Relaxed structures: Si

The crystal structure of Si was changed from diamond to lonsdaleite or β-tin. The composition was held, and the atoms and the lattice relaxed within each structure's symmetry.

Si (Fd-3m), relaxed in PBEsol (VASP):
{"group": "Fd-3m", "origin": 2, "cell": {"a": 5.435}, "sites": [["Si", "8a", 0.125, 0.125, 0.125]]}

Si (Fd-3m), relaxed in PW91 (GPAW):
{"group": "Fd-3m", "origin": 2, "cell": {"a": 5.471}, "sites": [["Si", "8a", 0.125, 0.125, 0.125]]}

Si (P63/mmc), relaxed in PW91 (GPAW):
{"group": "P6_3/mmc", "cell": {"a": 3.852, "c": 6.367}, "sites": [["Si", "4f", "1/3", "2/3", 0.0629]]}

Si (I41/amd), relaxed in PBEsol (VASP):
{"group": "I4_1/amd", "origin": 2, "cell": {"a": 4.802, "c": 2.604}, "sites": [["Si", "4a", 0, 0.25, 0.875]]}
